Tetragonal HfTi3Ta4Ge4 from first principles

HfTi3Ta4Ge4 was built from HfTaGe (P4/nmm) by replacing 75% of the Hf by Ti in an ordered pattern.

Method
The geometry is from r2SCAN (our DFT code, 500 eV cutoff) under symmetry constraints. Single-point runs followed with AM05 (VASP). Values from the machine-learned potential PET-OMAD-S follow a separate relaxation.

Computing times, on virtual CPUs of a shared AMD EPYC server
Method | k-points | One run
r2SCAN (our DFT code) | 7×7×7 | 2.2 min on 1 CPU
AM05 (VASP) | 7×7×7 | not given
r2SCAN+SOC (our DFT code) | 7×7×7 | 3.2 min on 2 CPUs
PET-OMAD-S | n/a | under 1 s on 1 CPU
One run is the wall time to compute the 12-atom cell from scratch, at fixed geometry with those k-points, plus any analysis of its bands, orbitals and charges, which differs between methods.

The density of states is a broadened average over interpolated bands, and can be 20% or more from the value at the Fermi level itself.

Structure
Tetragonal, I4mm (No. 107), with a = 5.357 Å, c = 14.517 Å
Ge 2a (0, 0, 0.1106), 2a (0, 0, 0.6144), 4b (0, 1/2, 0.3878)
Ti 2a (0, 0, 0.9293), 4b (0, 1/2, 0.0706)
Hf 2a (0, 0, 0.4308)
Ta 8c (0.250, 0.250, 0.2495)

Properties
Property | r2SCAN | PET-OMAD-S | AM05
Formation energy (eV/atom) | −0.514 | −0.514 | n/a
Volume per atom (Å³) | 17.36 | 17.07 | n/a
Density of states within 0.4 eV of E_F (states/eV per atom) | 0.52 | n/a | 0.57

It has no band gap in r2SCAN, and the states at the Fermi level are mainly Ti d and Ta d.

Stability
At 0 K, r2SCAN finds no imaginary vibration at the zone centre, though PBEsol in our DFT code finds almost no stiffness against one strain. Its r2SCAN energy of mixing from HfTaGe and TiTaGe in the P4/nmm structure is +9 meV/atom.